Relaxed structures: ZnGaF5

In ZnGaF5, every Zn atom was replaced by Ca, Ni or Hg. Each began in the structure of ZnGaF5, and the atoms and the lattice relaxed within its symmetry.

ZnGaF5 (Immm), unstable to distortion according to a learned potential, relaxed in r2SCAN (VASP):
{"group": "Immm", "cell": {"a": 3.701, "b": 6.261, "c": 7.55}, "sites": [["F", "2d", 0, 0.5, 0], ["F", "4h", 0, 0.3023, 0.5], ["F", "4i", 0, 0, 0.2497], ["Ga", "2c", 0, 0, 0.5], ["Zn", "2a", 0, 0, 0]]}

CaGaF5 (Immm), unstable to distortion according to a learned potential, relaxed in PBEsol (GPAW):
{"group": "Immm", "cell": {"a": 3.865, "b": 6.494, "c": 8.129}, "sites": [["Ca", "2a", 0, 0, 0], ["F", "2d", 0, 0.5, 0], ["F", "4h", 0, 0.2972, 0.5], ["F", "4i", 0, 0, 0.2682], ["Ga", "2c", 0, 0, 0.5]]}

NiGaF5 (Immm), spin-polarized, unstable to distortion according to a learned potential, relaxed in PBEsol (GPAW):
{"group": "Immm", "cell": {"a": 3.71, "b": 6.248, "c": 7.591}, "sites": [["F", "2d", 0, 0.5, 0], ["F", "4h", 0, 0.3089, 0.5], ["F", "4i", 0, 0, 0.2486], ["Ga", "2c", 0, 0, 0.5], ["Ni", "2a", 0, 0, 0]]}

HgGaF5 (Immm), unstable to distortion according to a learned potential, relaxed in PBEsol (GPAW):
{"group": "Immm", "cell": {"a": 3.876, "b": 6.635, "c": 8.142}, "sites": [["F", "2d", 0, 0.5, 0], ["F", "4h", 0, 0.2895, 0.5], ["F", "4i", 0, 0, 0.2666], ["Ga", "2c", 0, 0, 0.5], ["Hg", "2a", 0, 0, 0]]}

NiGaF5 (Immm), held on the lattice of ZnGaF5, spin-polarized, relaxed in r2SCAN (VASP):
{"group": "Immm", "cell": {"a": 3.701, "b": 6.262, "c": 7.549}, "sites": [["F", "2d", 0, 0.5, 0], ["F", "4h", 0, 0.3056, 0.5], ["F", "4i", 0, 0, 0.251], ["Ga", "2c", 0, 0, 0.5], ["Ni", "2a", 0, 0, 0]]}

NiGaF5 (Immm), held on the lattice of ZnGaF5, spin-polarized, relaxed in PBEsol (GPAW):
{"group": "Immm", "cell": {"a": 3.759, "b": 6.289, "c": 7.588}, "sites": [["F", "2d", 0, 0.5, 0], ["F", "4h", 0, 0.3075, 0.5], ["F", "4i", 0, 0, 0.2484], ["Ga", "2c", 0, 0, 0.5], ["Ni", "2a", 0, 0, 0]]}
